Crystal record: Ag5Te2S (C2/c)

This crystal was built from Ag5Te2Se (C2/c) by replacing Se by S.

How was it computed?
Structure relaxed by r2SCAN in the program VASP. Relaxed separately: PBEsol (VASP) and the machine-learned potential PET-OMAD-S.

Computing times, on virtual CPUs of a shared Intel Xeon server
Method | k-points | One run
r2SCAN (VASP) | 7×7×2 | not given
r2SCAN (GPAW) | 7×7×2 | 11 min on 8 CPUs
PBEsol (VASP) | 7×7×2 | not given
OFR2 (VASP) | 7×7×2 | not given
PET-OMAD-S | n/a | under 1 s on 1 CPU
One run is the wall time to compute the 16-atom cell from scratch, at fixed geometry with those k-points, plus any analysis of its bands, orbitals and charges, which differs between methods.

The formation energy's elemental references include the S8 molecule. The density of states is a broadened average over interpolated bands, and can be 20% or more from the value at the Fermi level itself.

What does the calculation predict?
Formation energy (eV/atom): r2SCAN gives −0.034, PBEsol gives 0.029, PET-OMAD-S gives 0.043
Volume per atom (Å³): r2SCAN gives 25.41, PBEsol gives 23.84, PET-OMAD-S gives 24.11
Bulk modulus (GPa): PET-OMAD-S gives 35
Density of states within 0.4 eV of E_F (states/eV per atom): r2SCAN gives 0.39, PBEsol gives 0.37

It has no band gap in r2SCAN, and the states at the Fermi level are mainly Ag d and Te p.

What is known of its stability?
At 0 K, PET-OMAD-S finds no imaginary vibration in a supercell of 64 atoms.

Where are the atoms?
data_Ag5Te2S
_symmetry_space_group_name_H-M 'C2/c'
_symmetry_Int_Tables_number 15
_cell_length_a 4.585
_cell_length_b 13.739
_cell_length_c 12.911
_cell_angle_alpha 90
_cell_angle_beta 90.67
_cell_angle_gamma 90
loop_
_atom_site_label
_atom_site_fract_x
_atom_site_fract_y
_atom_site_fract_z
S1 0 0.3823 0.25
Ag1 0 0.0505 0.75
Ag2 0.1384 0.3219 0.4222
Ag3 0.251 0.0347 0.0481
Te1 0.2426 0.122 0.378